Relaxed structures: Sr2Cr3As2O2

In Sr2Cr3As2O2, one As atom in 8 was replaced by Si or Te. All runs used one cell of 36 atoms, in which the atoms and the lattice relaxed.

Sr2Cr3As2O2 (C2), spin-polarized, relaxed in PBEsol:
{"group": "C2", "cell": {"a": 5.598, "b": 5.598, "c": 9.611, "beta": 106.93}, "sites": [["As", "4c", 0.17, 0, 0.3401], ["Cr", "2a", 0, 0, 0], ["Cr", "2b", 0, 0.2501, 0.5], ["Cr", "2b", 0, 0.7499, 0.5], ["O", "4c", 0.2496, 0.25, 0.9992], ["Sr", "4c", 0.0899, 0.5, 0.1799]]}

Si substituting for As in Sr2Cr3As2O2 (C2), 1 in 8, spin-polarized, relaxed in PBEsol:
36
Lattice="0 -7.899 0.0005 7.8945 0 0 -1.9737 -1.9753 9.1879" pbc="T T T"
Cr -0.003 -7.899 0.049
O 1.974 -7.899 0.009
O 3.947 -5.919 0.006
O 5.913 -3.953 0.011
O 1.981 -3.95 0.016
O 3.947 -1.98 0.006
O 5.917 0 0
Cr 3.946 -7.899 0.122
Cr -0.001 -3.95 0.076
Cr 3.947 -3.949 0.23
Sr 1.957 -5.932 1.665
Sr 5.937 -5.931 1.661
Sr 1.956 -1.967 1.662
Sr 5.938 -1.968 1.661
As -0.006 -7.9 3.112
As 3.951 -7.901 3.097
As -0.007 -3.948 3.117
Si 3.951 -3.948 3.069
Cr 3.963 -5.888 4.528
Cr 2.008 -3.939 4.537
Cr 3.951 -2.01 4.534
Cr 1.978 -7.907 4.561
Cr 5.915 -7.897 4.578
Cr -0.011 -5.927 4.576
Cr 5.883 -3.952 4.556
Cr -0.004 -1.971 4.582
As 1.986 -5.917 6
As 5.914 -5.92 6.042
As 1.982 -1.979 6.026
As 5.912 -1.98 6.04
Sr 0.02 -7.89 7.542
Sr 3.931 -7.891 7.537
Sr 0.017 -3.96 7.541
Sr 3.93 -3.96 7.54
O -1.968 -7.9 9.171
O 5.92 -3.952 9.177

Te substituting for As in Sr2Cr3As2O2 (C2), 1 in 8, spin-polarized, relaxed in PBEsol:
36
Lattice="0.0001 -7.9384 0.0001 7.9313 -0.0001 0 -1.9828 -1.9847 9.3254" pbc="T T T"
O 3.966 -5.955 0.005
O 1.981 -3.969 0.018
O 5.95 -3.968 0.006
Sr 1.94 -5.998 1.63
Sr 5.992 -5.999 1.631
Sr 1.938 -1.941 1.63
Sr 5.992 -1.941 1.62
As 3.968 -7.943 3.172
As -0.003 -3.966 3.177
Te 3.969 -3.966 3.196
As -0.003 -7.942 3.257
Cr 2.008 -7.94 4.709
Cr 5.923 -7.942 4.717
Cr -0.002 -5.934 4.703
Cr -0.005 -2.005 4.712
Cr 3.968 -6.066 4.755
Cr 1.869 -3.968 4.761
Cr 6.062 -3.965 4.77
Cr 3.971 -1.874 4.765
As 1.971 -5.965 6.203
As 5.96 -5.965 6.211
As 1.971 -1.974 6.21
As 5.96 -1.974 6.226
Sr 0.01 -7.929 7.64
Sr 3.956 -3.978 7.626
Sr 3.956 -7.929 7.653
Sr 0.01 -3.979 7.652
Cr 5.949 -1.983 9.121
Cr 1.982 -5.955 9.186
Cr 5.949 -5.955 9.183
Cr 1.982 -1.984 9.183
O 5.949 -7.944 9.296
O 1.985 -3.968 9.316
O 5.947 -3.964 9.284
O -0.005 -1.984 9.31
O 3.971 -1.986 9.3
